Relaxed structures: Mo3B2

Films of Mo3B2 with (100) faces were cut to different thicknesses. Each has the bulk's composition, and bare surfaces. The in-plane lattice was held at the bulk's, and all atoms relaxed.

Mo3B2 (P4/mbm), relaxed in PBE (VASP):
{"group": "P4/mbm", "cell": {"a": 6.027, "c": 3.162}, "sites": [["B", "4g", 0.1128, 0.6128, 0], ["Mo", "2a", 0, 0, 0], ["Mo", "4h", 0.1726, 0.3274, 0.5]]}

The (100) surface of Mo3B2 (P4/mbm), 6.0 Å film, relaxed in PBE (VASP):
10
Lattice="6.0265 0 0 0 3.1622 0 0 0 18.0932" pbc="T T F"
Mo 2.037 1.581 6.686
B 3.658 0 7.078
Mo 5.984 0 7.375
B 2.351 0 8.289
Mo 4.05 1.581 8.721
Mo 1.037 1.581 9.372
B 5.364 0 9.804
Mo 2.97 0 10.718
B 0.645 0 11.015
Mo 5.05 1.581 11.407

The (100) surface of Mo3B2 (P4/mbm), 9.0 Å film, relaxed in PBE (VASP):
15
Lattice="6.0265 0 0 0 3.1622 0 0 0 21.1065" pbc="T T F"
Mo 2.063 1.581 6.698
B 3.639 0 7.054
Mo 6.005 0 7.392
B 2.332 0 8.279
Mo 4.143 1.581 8.676
Mo 1.014 1.581 9.425
B 5.369 0 9.903
Mo 3.013 0 10.553
B 0.658 0 11.203
Mo 5.012 1.581 11.681
Mo 1.884 1.581 12.431
B 3.694 0 12.828
Mo 0.022 0 13.715
B 2.387 0 14.052
Mo 3.963 1.581 14.409

The (100) surface of Mo3B2 (P4/mbm), 12.1 Å film, relaxed in PBE (VASP):
20
Lattice="6.0265 0 0 0 3.1622 0 0 0 24.1199" pbc="T T F"
Mo 2.048 1.581 6.717
B 3.626 0 7.047
Mo 5.986 0 7.402
B 2.323 0 8.286
Mo 4.134 1.581 8.657
Mo 1.003 1.581 9.446
B 5.358 0 9.891
Mo 3.01 0 10.553
B 0.676 0 11.207
Mo 4.983 1.581 11.636
Mo 1.97 1.581 12.484
B 3.689 0 12.913
Mo 6.023 0 13.567
B 2.345 0 14.229
Mo 4.016 1.581 14.673
Mo 1.121 1.581 15.463
B 5.337 0 15.834
Mo 2.973 0 16.717
B 0.613 0 17.073
Mo 5.061 1.581 17.403
